SrZrTe6 (Amm2)

The starting structure is that of LaTe3 (Cmcm), with La replaced by equal parts of Sr and Zr in one ordered arrangement.

Method
Structure relaxed by PBE+D3(BJ) in the program GPAW.

Computing times, on virtual CPUs of a shared server
Method | k-points | One run
PBE+D3(BJ) (GPAW) | 9×9×9 | 5.4 min on 8 CPUs
One run is the wall time to compute the 8-atom cell from scratch, at fixed geometry with those k-points, plus any analysis of its bands, orbitals and charges, which differs between methods.

The density of states is a broadened average over interpolated bands, and can be 20% or more from the value at the Fermi level itself.

Structure
Orthorhombic, Amm2 (No. 38), with a = 4.278 Å, b = 4.292 Å, c = 25.275 Å
Sr 2b (1/2, 0, 0.1691)
Zr 2a (0, 0, 0.8367)
Te 2b (1/2, 0, 0.9251), 2a (0, 0, 0.0608), 2b (1/2, 0, 0.5634), 2a (0, 0, 0.4250), 2b (1/2, 0, 0.3000), 2a (0, 0, 0.7198)

Properties
Method | Formation energy (eV/atom) | Volume per atom (Å³) | Density of states at E_F (states/eV per atom)
PBE+D3(BJ) | −0.709 | 29.00 | 0.39

It has no band gap in PBE+D3(BJ), and the states at the Fermi level are mainly Te p.